Tetragonal BePbN2 from first principles

This crystal was built from BeGeN2 (I-42d) by replacing Ge by Pb.

The geometry is from HSE06 (our DFT code, 420 eV cutoff) under symmetry constraints. Single-point runs followed with mBJ+SOC (VASP). Values from r2SCAN (our DFT code) and the machine-learned potential MACE-MPA-0 follow a separate relaxation.

Computing times, on virtual CPUs of a shared AMD EPYC server
Method | k-points | One run
HSE06 (our DFT code) | 8×8×8 | 77 s on 4 CPUs
HSE06 (VASP) | 4×4×4 | not given
r2SCAN (our DFT code) | 8×8×8 | 42 s on 1 CPU
mBJ+SOC (VASP) | 8×8×8 | not given
DD-RSH-CAM+SOC (our DFT code) | 5×5×5 | 1.7 min on 4 CPUs
MACE-MPA-0 | n/a | under 1 s on 1 CPU
One run is the wall time to compute the 8-atom cell from scratch, at fixed geometry with those k-points, plus any analysis of its bands, orbitals and charges, which differs between methods. One run of DD-RSH-CAM+SOC (our DFT code) leaves out the run for its permittivity. Semilocal runs correct the energies, forces and stresses of HSE06 (VASP) for a coarse k-mesh, and a single run's time leaves them out.

Property | HSE06 | r2SCAN | mBJ+SOC | MACE-MPA-0
Band gap (eV) | 1.19 | 0.49 | 1.15 | n/a
Formation energy (eV/atom) | 0.187 | 0.031 | n/a | 0.053
Volume per atom (Å³) | 11.69 | 11.87 | n/a | 12.00
Bulk modulus (GPa) | n/a | n/a | n/a | 156
Harmonic-mean electron mass (m_e) | n/a | 0.096 | 0.209 | n/a
Harmonic-mean hole mass (m_e) | n/a | 0.22 | 0.41 | n/a

In HSE06 the gap is direct; the valence edge is mainly N p; the conduction edge is mainly N p and N s. In VASP, HSE06 gives a formation energy of 0.140 eV/atom. LDA in the program VASP disagrees on the formation energy, giving −0.152 eV/atom. The cohesive energies that follow leave out zero-point motion and spin-orbit coupling. Auxiliary-field quantum Monte Carlo (AFQMC, in our DFT code with VASP) gives a cohesive energy of 4.17 ± 0.10 eV/atom at the HSE06 geometry, while PBEsol gives 4.49, r2SCAN gives 4.00, Hartree-Fock gives 1.82 and the RPA on Hartree-Fock's orbitals gives 3.63.

At 0 K, PBEsol in our DFT code finds no imaginary vibration at the zone centre. In HSE06 it is unstable against its elements.

The crystal is tetragonal (I-42d). Its primitive cell in fractional coordinates:
a, b, c = 5.56, 5.56, 5.56 Å; α, β, γ = 131.82°, 131.82°, 70.51°
Be 0.75 0.25 0.5
Be 0 0 0
N 0.6962 0.625 0.5712
N 0.375 0.9462 0.0712
N 0.0538 0.125 0.4288
N 0.875 0.3038 0.9288
Pb 0.25 0.75 0.5
Pb 0.5 0.5 0

Be has 4 N at 1.80 Å; Pb has 4 N at 2.17 Å.